Relaxed structures: MnCoNi2

Biaxial strain was applied to MnCoNi2 in the (010) plane. Positive strain is tensile. Indices refer to the conventional cell of the ordered crystal (Pmmm). On the tetragonal axes of the simpler crystal in which Mn and Co aren't told apart, (010) is of the type {001}. The atoms and the rest of the lattice relaxed, so that the only stress is the imposed one.

MnCoNi2 (Pmmm), +0.5% biaxial strain in the (010) plane, spin-polarized, relaxed in PBEsol (VASP):
{"group": "Pmmm", "cell": {"a": 2.474, "b": 3.487, "c": 4.964}, "sites": [["Co", "1a", 0, 0, 0], ["Mn", "1c", 0, 0, 0.5], ["Ni", "2t", 0.5, 0.5, 0.2444]]}

MnCoNi2 (Pmmm), +1% biaxial strain in the (010) plane, spin-polarized, relaxed in PBEsol (VASP):
{"group": "Pmmm", "cell": {"a": 2.486, "b": 3.468, "c": 4.989}, "sites": [["Co", "1a", 0, 0, 0], ["Mn", "1c", 0, 0, 0.5], ["Ni", "2t", 0.5, 0.5, 0.2441]]}

MnCoNi2 (Pmmm), +1.5% biaxial strain in the (010) plane, spin-polarized, relaxed in PBEsol (VASP):
{"group": "Pmmm", "cell": {"a": 2.498, "b": 3.45, "c": 5.013}, "sites": [["Co", "1a", 0, 0, 0], ["Mn", "1c", 0, 0, 0.5], ["Ni", "2t", 0.5, 0.5, 0.2438]]}

MnCoNi2 (Pmmm), +1.5% biaxial strain in the (010) plane, other dimensions held, spin-polarized, relaxed in PBEsol (VASP):
{"group": "Pmmm", "cell": {"a": 2.498, "b": 3.505, "c": 5.013}, "sites": [["Co", "1a", 0, 0, 0], ["Mn", "1c", 0, 0, 0.5], ["Ni", "2t", 0.5, 0.5, 0.2437]]}
